Relaxed structures: WMoSeTe3

Biaxial strain was applied to WMoSeTe3 in the (0001) plane. Positive strain is tensile. The atoms and the rest of the lattice relaxed, so that the only stress is the imposed one.

WMoSeTe3 (P3m1), -1.2% biaxial strain in the (0001) plane, relaxed in rev-vdW-DF2 (Quantum ESPRESSO):
{"group": "P3m1", "cell": {"a": 3.445, "c": 13.913}, "sites": [["Mo", "1c", "2/3", "1/3", 0.7609], ["Se", "1a", 0, 0, 0.8766], ["Te", "1a", 0, 0, 0.6263], ["Te", "1c", "2/3", "1/3", 0.1111], ["Te", "1c", "2/3", "1/3", 0.3796], ["W", "1a", 0, 0, 0.2455]]}

WMoSeTe3 (P3m1), +1.2% biaxial strain in the (0001) plane, relaxed in rev-vdW-DF2 (Quantum ESPRESSO):
{"group": "P3m1", "cell": {"a": 3.529, "c": 13.749}, "sites": [["Mo", "1c", "2/3", "1/3", 0.7607], ["Se", "1a", 0, 0, 0.8759], ["Te", "1a", 0, 0, 0.6269], ["Te", "1c", "2/3", "1/3", 0.1122], ["Te", "1c", "2/3", "1/3", 0.3787], ["W", "1a", 0, 0, 0.2456]]}

WMoSeTe3 (P3m1), +2.4% biaxial strain in the (0001) plane, relaxed in rev-vdW-DF2 (Quantum ESPRESSO):
{"group": "P3m1", "cell": {"a": 3.571, "c": 13.668}, "sites": [["Mo", "1c", "2/3", "1/3", 0.7607], ["Se", "1a", 0, 0, 0.8756], ["Te", "1a", 0, 0, 0.6272], ["Te", "1c", "2/3", "1/3", 0.1127], ["Te", "1c", "2/3", "1/3", 0.3783], ["W", "1a", 0, 0, 0.2456]]}

WMoSeTe3 (P3m1), +2.4% biaxial strain in the (0001) plane, other dimensions held, relaxed in rev-vdW-DF2 (Quantum ESPRESSO):
{"group": "P3m1", "cell": {"a": 3.571, "c": 13.837}, "sites": [["Mo", "1c", "2/3", "1/3", 0.7606], ["Se", "1a", 0, 0, 0.8743], ["Te", "1a", 0, 0, 0.6286], ["Te", "1c", "2/3", "1/3", 0.1141], ["Te", "1c", "2/3", "1/3", 0.3768], ["W", "1a", 0, 0, 0.2456]]}
